Relaxed structures: In2GaSb3

In In2GaSb3, one Ga atom in 5 was replaced by Ge or Sn. All runs used one cell of 30 atoms, in which the atoms and the lattice relaxed.

Ge substituting for Ga in In2GaSb3 (Cm), 1 in 5, relaxed in r2SCAN (VASP):
30
Lattice="6.8537 -6.8142 3.2387 6.8537 6.8142 3.2387 -9.1066 0 6.4099" pbc="T T T"
In 2.305 -2.233 3.243
In 2.305 2.233 3.243
Sb 2.282 -4.636 4.768
Sb 6.871 -4.617 4.793
Sb 2.282 4.636 4.768
Sb 6.871 4.617 4.793
Sb -6.792 0 4.946
Sb -2.265 0 4.977
Sb 2.296 0 4.988
Sb 6.858 0 4.988
In -0.002 -4.554 6.436
In 4.558 -4.592 6.449
Ga 0.014 0 6.436
Ga 4.579 0 6.44
In -0.002 4.554 6.436
In 4.558 4.592 6.449
Ga -4.527 0 6.454
Ga 9.116 0 6.474
Sb -4.537 -2.189 7.966
Sb 0.034 -2.174 7.977
Sb 4.597 -2.186 7.968
Sb -4.537 2.189 7.966
Sb 0.034 2.174 7.977
Sb 4.597 2.186 7.968
In 2.323 -2.256 9.643
In -2.252 -2.231 9.63
In -2.252 2.231 9.63
In 2.323 2.256 9.643
Sb 2.285 0 11.397
Ge 4.599 0 12.882

Ge substituting for Ga in In2GaSb3 (Cm), 1 in 5, relaxed in PBEsol (VASP):
30
Lattice="6.8132 -6.7845 3.2244 6.8132 6.7845 3.2244 -9.0493 0 6.3741" pbc="T T T"
In 2.288 -2.219 3.229
In 2.288 2.219 3.229
Sb 2.265 -4.611 4.743
Sb 2.265 4.611 4.743
Sb 6.829 -4.594 4.769
Sb 6.829 4.594 4.769
Sb -6.755 0 4.912
Sb -2.252 0 4.948
Sb 2.287 0 4.967
Sb 6.829 0 4.965
In 4.528 -4.574 6.415
In -0.004 -4.529 6.408
Ga -4.504 0 6.418
Ga 0.015 0 6.405
Ga 4.562 0 6.41
Ga 9.074 0 6.449
In -0.004 4.529 6.408
In 4.528 4.574 6.415
Sb -4.51 -2.181 7.924
Sb 0.039 -2.163 7.941
Sb 4.576 -2.181 7.924
Sb -4.51 2.181 7.924
Sb 0.039 2.163 7.941
Sb 4.576 2.181 7.924
In -2.238 -2.219 9.581
In 2.317 -2.249 9.595
In -2.238 2.219 9.581
In 2.317 2.249 9.595
Sb 2.287 0 11.335
Ge 4.576 0 12.819

Sn substituting for Ga in In2GaSb3 (Cm), 1 in 5, relaxed in PBE+D3 (CP2K):
30
Lattice="6.9193 -6.8979 3.2718 6.9193 6.8979 3.2718 -9.1978 0 6.4843" pbc="T T T"
In 2.352 -2.267 3.288
In 2.352 2.267 3.288
Sb 2.323 -4.686 4.818
Sb 2.323 4.686 4.818
Sb 6.928 -4.565 4.92
Sb -6.758 0 4.914
Sb 6.928 4.565 4.92
Sb -2.256 0 5.036
Sb 2.314 0 5.028
Sb 6.901 0 5.037
In 0.005 -4.593 6.474
Ga -4.538 0 6.52
Ga 0.037 0 6.524
Ga 4.6 0 6.503
In 0.005 4.593 6.474
In 4.582 -4.637 6.559
Ga 9.162 0 6.555
In 4.582 4.637 6.559
Sb -4.579 -2.213 8.05
Sb 0.026 -2.215 8.059
Sb 4.623 -2.201 8.067
Sb -4.579 2.213 8.05
Sb 0.026 2.215 8.059
Sb 4.623 2.201 8.067
In 2.325 -2.301 9.741
In -2.277 -2.232 9.731
In -2.277 2.232 9.731
In 2.325 2.301 9.741
Sb 2.195 0 11.454
Sn 4.639 0 13.022
